Trigonal NiCo2Sn2 from first principles

NiCo2Sn2 was built from NiCo2Ge2 (P3m1; itself made from Co3Ge2 by substitution) by replacing Ge by Sn.

How was it computed?
We optimised the atoms and lattice with plane-wave LDA in VASP, keeping the symmetry. We then ran LAK (VASP) on the result. For comparison we relaxed it with the machine-learned potential MACE-MPA-0.

Computing times, on virtual CPUs of a shared server
Method | k-points | One run
LDA (VASP) | 11×11×8 | 1.9 min on 1 CPU
LAK (VASP) | 11×11×8 | 5.8 min on 2 CPUs
MACE-MPA-0 | n/a | under 1 s on 1 CPU
One run is the wall time to compute the 5-atom cell from scratch, at fixed geometry with those k-points, plus any analysis of its bands, orbitals and charges, which differs between methods.

The density of states is a broadened average over interpolated bands, and can be 20% or more from the value at the Fermi level itself. The properties listed below are for a state with no moment on Co or Ni.

Where are the atoms?
Trigonal, P3m1 (No. 156), with a = 4.097 Å, c = 5.004 Å
Co 1a (0, 0, 0.257), 1b (1/3, 2/3, 0.505)
Ni 1a (0, 0, 0.751)
Sn 1b (1/3, 2/3, 0.002), 1c (2/3, 1/3, 0.484)

What does the calculation predict?
Method | Formation energy (eV/atom) | Volume per atom (Å³) | Bulk modulus (GPa) | Density of states at E_F (states/eV per atom)
LDA | −0.113 | 14.55 | n/a | 0.92
MACE-MPA-0 | −0.021 | 15.59 | 128 | n/a
LAK | n/a | n/a | n/a | 0.82

It has no band gap in LDA, and the states at the Fermi level are mainly Co d.

What is known of its stability?
At 0 K, MACE-MPA-0 finds no imaginary vibration in a supercell of 40 atoms.